Relaxed structures: Fe2CuAl3

Films of Fe2CuAl3 with (110) faces were cut to different thicknesses. Each has the bulk's composition, and bare surfaces. The in-plane lattice was held at the bulk's, and all atoms relaxed.

Fe2CuAl3 (P4/mmm), spin-polarized, relaxed in r2SCAN (doubtful):
{"group": "P4/mmm", "cell": {"a": 3.029, "c": 8.255}, "sites": [["Al", "1d", 0.5, 0.5, 0.5], ["Al", "2h", 0.5, 0.5, 0.1773], ["Cu", "1a", 0, 0, 0], ["Fe", "2g", 0, 0, 0.3467]]}

The (110) surface of Fe2CuAl3 (P4/mmm), 4.1 Å film, spin-polarized, relaxed in PBEsol:
12
Lattice="8.4758 0 0 0 4.0996 0 0 0 15.0499" pbc="T T F"
Al 4.238 0 6.085
Al 1.41 0 6.362
Al 7.066 0 6.362
Cu 0 2.05 6.374
Fe 2.956 2.05 6.769
Fe 5.52 2.05 6.769
Fe 2.956 0 8.281
Fe 5.52 0 8.281
Cu 0 0 8.676
Al 1.41 2.05 8.688
Al 7.066 2.05 8.688
Al 4.238 2.05 8.965

The (110) surface of Fe2CuAl3 (P4/mmm), 4.1 Å film, spin-polarized, relaxed in r2SCAN (doubtful):
12
Lattice="8.471 0 0 0 4.1086 0 0 0 15.0499" pbc="T T F"
Al 4.235 0 6.022
Al 1.37 0 6.337
Al 7.101 0 6.337
Cu 0 2.054 6.339
Fe 2.934 2.054 6.763
Fe 5.537 2.054 6.763
Fe 2.934 0 8.287
Fe 5.537 0 8.287
Cu 0 0 8.711
Al 1.37 2.054 8.713
Al 7.101 2.054 8.713
Al 4.235 2.054 9.027

The (110) surface of Fe2CuAl3 (P4/mmm), 6.1 Å film, spin-polarized, relaxed in PBEsol:
18
Lattice="8.4758 0 0 0 4.0996 0 0 0 17.0997" pbc="T T F"
Al 1.481 0 6.39
Al 4.238 0 6.374
Al 6.995 0 6.39
Cu 0 2.05 6.422
Fe 2.883 2.05 6.569
Fe 5.593 2.05 6.569
Cu 0 0 8.55
Fe 2.875 0 8.55
Fe 5.601 0 8.55
Al 1.456 2.05 8.55
Al 4.238 2.05 8.55
Al 7.02 2.05 8.55
Fe 2.883 2.05 10.53
Fe 5.593 2.05 10.53
Al 1.481 0 10.71
Al 4.238 0 10.726
Al 6.995 0 10.71
Cu 0 2.05 10.677

The (110) surface of Fe2CuAl3 (P4/mmm), 6.1 Å film, spin-polarized, relaxed in r2SCAN (doubtful):
18
Lattice="8.471 0 0 0 4.1086 0 0 0 17.0997" pbc="T T F"
Al 1.392 0 6.35
Al 7.079 0 6.35
Al 4.235 0 6.353
Cu 0 2.054 6.353
Fe 2.802 2.054 6.525
Fe 5.669 2.054 6.525
Cu 0 0 8.55
Fe 2.865 0 8.55
Fe 5.606 0 8.55
Al 1.371 2.054 8.55
Al 4.235 2.054 8.55
Al 7.1 2.054 8.55
Fe 2.802 2.054 10.575
Fe 5.669 2.054 10.575
Al 1.392 0 10.75
Al 4.235 0 10.747
Al 7.079 0 10.75
Cu 0 2.054 10.747
